Tetragonal Ni2NH from first principles

Ni2NH was modelled from Ni2NF (C2; itself made from CuO by substitution) by replacing F by H.

How was it computed?
We optimised the atoms and lattice with plane-wave PBEsol in GPAW, keeping the symmetry. For comparison we relaxed it with the machine-learned potential PET-OMAD-S.

Computing times, on virtual CPUs of a shared server
Method | k-points | One run
PBEsol (GPAW) | 14×14×7 | 1.9 min on 2 CPUs
revTPSS (VASP) | 14×14×7 | not given
PET-OMAD-S | n/a | under 1 s on 1 CPU
One run is the wall time to compute the 4-atom cell from scratch, at fixed geometry with those k-points, plus any analysis of its bands, orbitals and charges, which differs between methods.

The density of states is a broadened average over interpolated bands, and can be 20% or more from the value at the Fermi level itself. The orbitals' densities at the program's own Fermi level add up to more than the PBEsol density of states. Two such values in three are over 10% too low, and some by half. The properties listed below are for a state with no moment on Ni. The Fermi velocity is from interpolated bands, which at times puts it 10 to 20% too low.

Where are the atoms?
The crystal is tetragonal, P-4m2 (No. 115), with a = 2.622 Å, c = 4.687 Å. Its sites are N 1c (1/2, 1/2, 1/2); H 1b (1/2, 1/2, 0); Ni 2g (1/2, 0, 0.229).

What is known of its stability?
At 0 K, local-orbital LDA in the program CP2K finds no imaginary vibration at the zone centre. In PBEsol it is unstable against its elements.

What does the calculation predict?
Property | PBEsol | PET-OMAD-S
Formation energy (eV/atom) | 0.105 | n/a
Volume per atom (Å³) | 8.06 | 7.98
Bulk modulus (GPa) | n/a | 176
Density of states at E_F (states/eV per atom) | 0.24 | n/a
Highest phonon at Γ (cm⁻¹) | n/a | 1440
Mean Fermi velocity (10⁵ m/s) | 1.8 | n/a

It has no band gap in PBEsol, and the states at the Fermi level are mainly Ni d. Local-orbital LDA in the program CP2K disagrees on the formation energy, giving −0.073 eV/atom.